HfZrTaSe6 (P3m1)

The starting structure is that of HfSe2 (P-3m1), with 1/3 of the Hf replaced by Ta and 1/3 of the Hf replaced by Zr in one ordered arrangement.

r2SCAN+D3(BJ): meta-GGA DFT (VASP), gave the structure
HSE06+D3(BJ): hybrid DFT (VASP), at the r2SCAN+D3(BJ) geometry
rev-vdW-DF2: plane-wave DFT (VASP), relaxed for itself

Computing times, on virtual CPUs of a shared AMD EPYC server
Method | k-points | One run
r2SCAN+D3(BJ) (VASP) | 10×10×2 | not given
r2SCAN+D3(BJ) (GPAW) | 10×10×2 | 5.3 min on 2 CPUs
rev-vdW-DF2 (VASP) | 10×10×2 | not given
OFR2 (VASP) | 10×10×2 | not given
r2SCAN+rVV10 (VASP) | 10×10×2 | not given
HSE06+D3(BJ) (VASP) | 10×10×2 | not given
One run is the wall time to compute the 9-atom cell from scratch, at fixed geometry with those k-points, plus any analysis of its bands, orbitals and charges, which differs between methods. HSE06+D3(BJ) (VASP) takes its exact exchange from every second k-point along each axis.

HSE06+D3(BJ) tends to make a metal's bands too wide and its moments too large, so a GGA is often nearer to measurement. The density of states is a broadened average over interpolated bands, and can be 20% or more from the value at the Fermi level itself. The k-mesh alone can make changes of about 3% in the density of states, so its trend here is hardly resolved.

data_HfZrTaSe6
_symmetry_space_group_name_H-M 'P3m1'
_symmetry_Int_Tables_number 156
_cell_length_a 3.673
_cell_length_b 3.673
_cell_length_c 18.589
_cell_angle_alpha 90
_cell_angle_beta 90
_cell_angle_gamma 120
loop_
_atom_site_label
_atom_site_fract_x
_atom_site_fract_y
_atom_site_fract_z
Se1 0.6667 0.3333 0.2477
Se2 0.3333 0.6667 0.0839
Se3 0.6667 0.3333 0.583
Se4 0.3333 0.6667 0.4218
Se5 0.6667 0.3333 0.9135
Se6 0.3333 0.6667 0.7501
Zr1 0 0 0.3346
Hf1 0 0 0.9989
Ta1 0 0 0.6665

Property | r2SCAN+D3(BJ) | HSE06+D3(BJ) | rev-vdW-DF2
Formation energy (eV/atom) | −1.321 | n/a | −1.143
Volume per atom (Å³) | 24.14 | n/a | 23.80
Density of states at E_F (states/eV per atom) | 0.30 | 0.23 | 0.33

It has no band gap in r2SCAN+D3(BJ), and the states at the Fermi level are mainly Ta d. It has none in HSE06+D3(BJ) either.